Relaxed structures: Pt6Ga8Si

Films of Pt6Ga8Si were cut with (0001) or (10-11) faces. Each has the bulk's composition, and bare surfaces. Indices refer to the conventional cell of the ordered crystal (R-3). The in-plane lattice was held at the bulk's, and all atoms relaxed.

The (0001) surface of Pt6Ga8Si (R-3), 10.5 Å film, relaxed in r2SCAN:
30
Lattice="7.2982 0 0 -3.6491 6.3204 0 0 0 22.0418" pbc="T T F"
Ga 4.919 0.079 6.6
Ga 1.258 2.021 6.6
Ga 4.77 4.221 6.6
Pt -1.176 2.187 7.434
Pt 2.344 4.208 7.434
Pt -1.167 6.246 7.434
Si 0 4.214 7.99
Ga 0 0 8.301
Ga 3.649 2.107 8.274
Pt 1.175 2.168 9.307
Pt -2.359 4.219 9.307
Pt 1.184 6.254 9.307
Ga 2.417 0.049 10.219
Ga 6.047 2.069 10.219
Ga 2.483 4.202 10.219
Ga 1.166 2.118 11.823
Ga -2.398 4.251 11.823
Ga 1.232 6.271 11.823
Pt 2.465 0.067 12.735
Pt 6.008 2.102 12.735
Pt 2.474 4.152 12.735
Ga 0 0 13.74
Ga 0 4.214 13.768
Si 3.649 2.107 14.052
Pt 4.816 0.075 14.608
Pt 1.305 2.112 14.608
Pt 4.825 4.134 14.608
Ga -1.121 2.1 15.442
Ga 2.391 4.3 15.442
Ga -1.27 6.241 15.442

The (0001) surface of Pt6Ga8Si (R-3), 10.5 Å film, relaxed in PBEsol:
30
Lattice="7.2878 0 0 -3.6439 6.3114 0 0 0 22.0418" pbc="T T F"
Ga 4.906 0.068 6.595
Ga 1.25 2.029 6.595
Ga 4.776 4.215 6.595
Pt -1.176 2.181 7.447
Pt 2.343 4.202 7.447
Pt -1.167 6.24 7.447
Si 0 4.208 8.18
Ga 0 0 8.311
Ga 3.644 2.104 8.286
Pt 1.162 2.183 9.29
Pt -2.335 4.213 9.29
Pt 1.172 6.227 9.29
Ga 2.409 0.064 10.225
Ga 6.028 2.055 10.225
Ga 2.494 4.193 10.225
Ga 1.15 2.119 11.816
Ga -2.384 4.257 11.816
Ga 1.234 6.248 11.816
Pt 2.472 0.085 12.752
Pt 5.979 2.098 12.752
Pt 2.481 4.129 12.752
Ga 0 0 13.731
Ga 0 4.208 13.756
Si 3.644 2.104 13.862
Pt 4.811 0.072 14.594
Pt 1.301 2.109 14.594
Pt 4.82 4.13 14.594
Ga -1.132 2.097 15.447
Ga 2.394 4.282 15.447
Ga -1.262 6.244 15.447

The (10-11) surface of Pt6Ga8Si (R-3), 11.7 Å film, relaxed in r2SCAN:
30
Lattice="6.7606 -0.0066 0 -2.8153 6.1465 0 0 0 24.2752" pbc="T T F"
Ga -0.451 5.55 6.613
Pt -0.391 3.129 7.196
Ga 5.601 0.742 7.279
Ga 1.807 1.944 7.391
Pt 2.014 4.546 7.741
Ga 4.079 3.301 8.235
Pt 3.342 0.619 8.897
Si 0.064 4.314 9.227
Pt -0.74 1.948 9.729
Ga 2.82 5.548 9.918
Ga 1.315 0.732 10.4
Pt -1.963 4.304 10.727
Ga 4.016 1.742 11.143
Pt 0.666 5.258 11.446
Ga 0.09 2.763 11.999
Ga 2.713 4.111 12.277
Pt 2.137 1.616 12.829
Ga -1.213 5.132 13.132
Pt 4.765 2.57 13.548
Ga 4.303 -0.004 13.875
Ga -0.017 1.326 14.357
Pt 3.542 4.926 14.546
Si 2.739 2.56 15.049
Pt 2.276 0.109 15.378
Ga -1.276 3.573 16.04
Pt 0.788 2.328 16.534
Ga 0.996 4.93 16.885
Ga -2.798 6.132 16.997
Pt 3.194 3.746 17.079
Ga 3.253 1.324 17.663

The (10-11) surface of Pt6Ga8Si (R-3), 11.7 Å film, relaxed in PBEsol:
30
Lattice="6.7411 -0.0003 0 -2.8015 6.1314 0 0 0 24.2752" pbc="T T F"
Ga -0.496 5.536 6.672
Pt -0.389 3.121 7.208
Ga 5.615 0.724 7.273
Ga 1.789 1.937 7.452
Pt 2.007 4.524 7.755
Ga 4.072 3.282 8.256
Pt 3.369 0.607 8.898
Si 0.088 4.279 9.259
Pt -0.72 1.928 9.717
Ga 2.827 5.523 9.928
Ga 1.328 0.707 10.392
Pt -1.945 4.259 10.748
Ga 4.019 1.738 11.14
Pt 0.654 5.273 11.453
Ga 0.105 2.757 11.988
Ga 2.696 4.106 12.288
Pt 2.147 1.59 12.822
Ga -1.218 5.125 13.135
Pt 4.746 2.603 13.527
Ga 4.275 0.024 13.883
Ga -0.026 1.34 14.347
Pt 3.521 4.934 14.558
Si 2.713 2.584 15.016
Pt 2.233 0.125 15.377
Ga -1.271 3.581 16.019
Pt 0.794 2.339 16.52
Ga 1.011 4.926 16.823
Ga 6.728 0.008 17.002
Pt 3.19 3.742 17.067
Ga 3.297 1.326 17.603
